Relaxed structures: ZrMoN2

In ZrMoN2, every Zr atom was replaced by Ti or Hf. Each began in the structure of ZrMoN2, and the atoms and the lattice relaxed within its symmetry.

ZrMoN2 (P-3m1), unstable to distortion according to a learned potential, relaxed in r2SCAN (VASP):
{"group": "P-3m1", "cell": {"a": 2.969, "c": 5.821}, "sites": [["Mo", "1b", 0, 0, 0.5], ["N", "2d", "1/3", "2/3", 0.2622], ["Zr", "1a", 0, 0, 0]]}

ZrMoN2 (P-3m1), unstable to distortion according to a learned potential, relaxed in LDA (GPAW):
{"group": "P-3m1", "cell": {"a": 2.912, "c": 5.755}, "sites": [["Mo", "1b", 0, 0, 0.5], ["N", "2d", "1/3", "2/3", 0.2643], ["Zr", "1a", 0, 0, 0]]}

ZrMoN2 (P-3m1), unstable to distortion according to a learned potential, relaxed in r2SCAN+rVV10 (VASP):
{"group": "P-3m1", "cell": {"a": 2.96, "c": 5.819}, "sites": [["Mo", "1b", 0, 0, 0.5], ["N", "2d", "1/3", "2/3", 0.2627], ["Zr", "1a", 0, 0, 0]]}

TiMoN2 (P-3m1), relaxed in r2SCAN+rVV10 (VASP):
{"group": "P-3m1", "cell": {"a": 2.856, "c": 5.54}, "sites": [["Mo", "1b", 0, 0, 0.5], ["N", "2d", "1/3", "2/3", 0.2396], ["Ti", "1a", 0, 0, 0]]}

HfMoN2 (P-3m1), unstable to distortion according to a learned potential, relaxed in r2SCAN+rVV10 (VASP):
{"group": "P-3m1", "cell": {"a": 2.95, "c": 5.75}, "sites": [["Hf", "1a", 0, 0, 0], ["Mo", "1b", 0, 0, 0.5], ["N", "2d", "1/3", "2/3", 0.2527]]}

TiMoN2 (P-3m1), held on the lattice of ZrMoN2, relaxed in r2SCAN (VASP):
{"group": "P-3m1", "cell": {"a": 2.968, "c": 5.824}, "sites": [["Mo", "1b", 0, 0, 0.5], ["N", "2d", "1/3", "2/3", 0.2397], ["Ti", "1a", 0, 0, 0]]}

TiMoN2 (P-3m1), held on the lattice of ZrMoN2, relaxed in LDA (GPAW):
{"group": "P-3m1", "cell": {"a": 2.912, "c": 5.755}, "sites": [["Mo", "1b", 0, 0, 0.5], ["N", "2d", "1/3", "2/3", 0.246], ["Ti", "1a", 0, 0, 0]]}

TiMoN2 (P-3m1), held on the lattice of ZrMoN2, relaxed in r2SCAN+rVV10 (VASP):
{"group": "P-3m1", "cell": {"a": 2.961, "c": 5.818}, "sites": [["Mo", "1b", 0, 0, 0.5], ["N", "2d", "1/3", "2/3", 0.2404], ["Ti", "1a", 0, 0, 0]]}
